Relaxed structures: SnTe

In SnTe, one Sn atom in 16 was replaced by Mn, Co or Ni. All runs used one cell of 32 atoms, in which the atoms and the lattice relaxed.

SnTe (Fm-3m), relaxed in AM05 (VASP):
{"group": "Fm-3m", "cell": {"a": 6.302}, "sites": [["Sn", "4a", 0, 0, 0], ["Te", "4b", 0, 0, 0.5]]}

Mn substituting for Sn in SnTe (Fm-3m), 1 in 16, spin-polarized, relaxed in r2SCAN (our DFT code):
{"group": "Im-3m", "cell": {"a": 12.678}, "sites": [["Mn", "2a", 0, 0, 0], ["Sn", "6b", 0, 0, 0.5], ["Sn", "24h", 0, 0.249, 0.249], ["Te", "8c", 0.25, 0.25, 0.25], ["Te", "12d", 0, 0.25, 0.5], ["Te", "12e", 0, 0, 0.2386]]}

Mn substituting for Sn in SnTe (Fm-3m), 1 in 16, spin-polarized, relaxed in PBEsol (our DFT code):
{"group": "Im-3m", "cell": {"a": 12.507}, "sites": [["Mn", "2a", 0, 0, 0], ["Sn", "6b", 0, 0, 0.5], ["Sn", "24h", 0, 0.2489, 0.2489], ["Te", "8c", 0.25, 0.25, 0.25], ["Te", "12d", 0, 0.25, 0.5], ["Te", "12e", 0, 0, 0.2357]]}

Mn substituting for Sn in SnTe (Fm-3m), 1 in 16, spin-polarized, relaxed in r2SCAN+rVV10 (our DFT code):
{"group": "Im-3m", "cell": {"a": 12.598}, "sites": [["Mn", "2a", 0, 0, 0], ["Sn", "6b", 0, 0, 0.5], ["Sn", "24h", 0, 0.249, 0.249], ["Te", "8c", 0.25, 0.25, 0.25], ["Te", "12d", 0, 0.25, 0.5], ["Te", "12e", 0, 0, 0.2386]]}

Co substituting for Sn in SnTe (Fm-3m), 1 in 16, spin-polarized, relaxed in r2SCAN (our DFT code) (doubtful: the cells may differ in a second way, such as a distortion that only some of them made, so their differences needn't come from the stated change):
32
Lattice="-6.2484 -6.3799 6.3798 -6.5138 6.5113 -6.5138 -6.3823 -6.2484 -6.3823" pbc="T T T"
Co -12.514 -0.125 -12.489
Te -9.727 -2.916 -9.702
Sn -12.791 -3.006 -9.61
Sn -9.633 0.152 -9.609
Te -16.226 -6.074 -6.544
Te -9.608 -6.136 -6.481
Te -6.504 -3.037 -6.48
Te -12.896 -2.929 -6.531
Te -9.711 0.255 -6.53
Te -6.566 3.588 -6.542
Sn -12.623 -6.231 -6.385
Sn -9.568 -3.07 -6.384
Sn -15.967 -3.017 -6.447
Sn -6.408 -0.019 -6.383
Sn -12.789 0.149 -6.35
Sn -9.622 3.328 -6.446
Te -6.434 -6.206 -3.44
Te -9.594 -9.362 -3.254
Te -12.803 -6.125 -3.307
Te -9.658 -2.983 -3.321
Te -3.277 -3.047 -3.252
Te -6.515 0.162 -3.306
Sn -12.657 -9.45 -3.164
Sn -9.49 -6.299 -3.181
Sn -12.719 -3.052 -3.218
Sn -6.338 -3.149 -3.18
Sn -3.187 0.018 -3.162
Sn -9.585 0.08 -3.217
Te -9.579 -6.218 -0.111
Te -6.421 -3.061 -0.11
Sn -9.5 -3.138 -0.005
Te -6.371 -6.267 3.178

Co substituting for Sn in SnTe (Fm-3m), 1 in 16, spin-polarized, relaxed in PBEsol (our DFT code):
32
Lattice="-6.2265 -6.2304 6.2313 -6.2355 6.2351 -6.2355 -6.2308 -6.2256 -6.2308" pbc="T T T"
Co -12.439 -0.026 -12.415
Sn -12.479 -3.074 -9.366
Te -9.374 -3.09 -9.35
Sn -9.391 0.014 -9.367
Te -15.962 -6.205 -6.236
Sn -12.328 -6.228 -6.212
Te -9.115 -6.208 -6.233
Te -6.257 -3.35 -6.233
Sn -15.595 -3.144 -6.226
Te -12.484 -3.099 -6.23
Sn -9.344 -3.121 -6.224
Sn -6.236 -0.132 -6.212
Te -9.366 0.018 -6.23
Sn -9.322 3.128 -6.227
Te -6.261 3.492 -6.237
Sn -12.467 0.002 -6.078
Te -6.256 -6.209 -3.476
Sn -12.474 -9.351 -3.089
Te -9.367 -9.325 -3.115
Te -12.481 -6.212 -3.111
Sn -9.317 -6.22 -3.108
Sn -12.477 -3.102 -3.066
Te -9.371 -3.095 -3.116
Sn -6.246 -3.148 -3.109
Te -3.14 -3.099 -3.116
Sn -9.364 0.011 -3.066
Te -6.253 0.015 -3.111
Sn -3.114 0.009 -3.09
Te -9.361 -6.216 0.003
Sn -9.385 -3.079 0.007
Te -6.25 -3.104 0.002
Te -6.253 -6.212 3.371

Co substituting for Sn in SnTe (Fm-3m), 1 in 16, spin-polarized, relaxed in r2SCAN+rVV10 (our DFT code) (doubtful: the cells may differ in a second way, such as a distortion that only some of them made, so their differences needn't come from the stated change):
32
Lattice="-6.2587 -6.3037 6.3045 -6.3512 6.3495 -6.3512 -6.3054 -6.258 -6.3054" pbc="T T T"
Co -12.449 -0.119 -12.425
Sn -12.625 -3.074 -9.474
Te -9.536 -3.038 -9.511
Sn -9.497 0.053 -9.473
Te -16.054 -6.176 -6.374
Te -12.679 -3.047 -6.364
Te -9.526 0.105 -6.363
Te -6.397 3.484 -6.373
Sn -12.471 -6.261 -6.286
Te -9.397 -6.202 -6.347
Te -6.37 -3.181 -6.346
Sn -15.768 -3.113 -6.314
Sn -9.453 -3.119 -6.293
Sn -6.31 -0.105 -6.285
Sn -9.459 3.197 -6.314
Sn -12.615 0.043 -6.188
Te -6.351 -6.221 -3.42
Te -9.486 -9.369 -3.18
Te -12.646 -6.199 -3.197
Te -9.509 -3.065 -3.203
Te -3.204 -3.087 -3.18
Te -6.374 0.072 -3.198
Sn -12.576 -9.423 -3.124
Sn -9.413 -6.279 -3.135
Sn -6.292 -3.159 -3.134
Sn -12.597 -3.107 -3.13
Sn -9.464 0.025 -3.13
Sn -3.148 0.004 -3.123
Te -9.48 -6.232 -0.046
Sn -9.451 -3.12 0.009
Te -6.341 -3.093 -0.045
Te -6.324 -6.248 3.237

Ni substituting for Sn in SnTe (Fm-3m), 1 in 16, relaxed in r2SCAN (our DFT code):
{"group": "R3m", "cell": {"a": 17.916, "c": 11.035}, "sites": [["Ni", "3a", 0, 0, 0.7426], ["Sn", "9b", 0.0001, 0.5001, 0.0023], ["Sn", "9b", 0.0842, 0.1684, 0.6786], ["Sn", "9b", 0.1704, 0.0852, 0.3469], ["Sn", "18c", 0.0027, 0.2467, 0.0161], ["Te", "3a", 0, 0, 0.5074], ["Te", "9b", 0.0842, 0.1684, 0.175], ["Te", "9b", 0.1595, 0.0797, 0.8371], ["Te", "9b", 0.1681, 0.3362, 0.8422], ["Te", "18c", 0.0821, 0.4138, 0.1681]]}

Ni substituting for Sn in SnTe (Fm-3m), 1 in 16, relaxed in PBEsol (our DFT code):
{"group": "R3m", "cell": {"a": 17.717, "c": 10.814}, "sites": [["Ni", "3a", 0, 0, 0.7463], ["Sn", "9b", 0.0853, 0.1706, 0.6733], ["Sn", "9b", 0.1673, 0.3345, 0.34], ["Sn", "9b", 0.1684, 0.0842, 0.3422], ["Sn", "18c", 0.0019, 0.2467, 0.01], ["Te", "3a", 0, 0, 0.5081], ["Te", "9b", 0.0839, 0.1679, 0.1802], ["Te", "9b", 0.1578, 0.0789, 0.8435], ["Te", "9b", 0.1677, 0.3355, 0.8436], ["Te", "18c", 0.0811, 0.4133, 0.1731]]}

Ni substituting for Sn in SnTe (Fm-3m), 1 in 16, relaxed in AM05 (VASP):
{"group": "R3m", "cell": {"a": 17.746, "c": 10.846}, "sites": [["Ni", "3a", 0, 0, 0.7461], ["Sn", "9b", 0.085, 0.17, 0.6737], ["Sn", "9b", 0.1673, 0.3347, 0.3395], ["Sn", "9b", 0.1687, 0.0844, 0.3426], ["Sn", "18c", 0.0021, 0.2468, 0.0105], ["Te", "3a", 0, 0, 0.5085], ["Te", "9b", 0.0843, 0.1686, 0.1807], ["Te", "9b", 0.1581, 0.079, 0.8419], ["Te", "9b", 0.1678, 0.3355, 0.8437], ["Te", "18c", 0.081, 0.4132, 0.1728]]}

Ni substituting for Sn in SnTe (Fm-3m), 1 in 16, relaxed in r2SCAN+rVV10 (our DFT code):
{"group": "R3m", "cell": {"a": 17.795, "c": 10.91}, "sites": [["Ni", "3a", 0, 0, 0.7446], ["Sn", "9b", 0.0001, 0.5, 0.0043], ["Sn", "9b", 0.0846, 0.1691, 0.6756], ["Sn", "9b", 0.1689, 0.0845, 0.3428], ["Sn", "18c", 0.002, 0.2467, 0.0117], ["Te", "3a", 0, 0, 0.5074], ["Te", "9b", 0.0836, 0.1673, 0.177], ["Te", "9b", 0.1593, 0.0797, 0.8412], ["Te", "9b", 0.1677, 0.3355, 0.8431], ["Te", "18c", 0.0816, 0.4137, 0.1711]]}
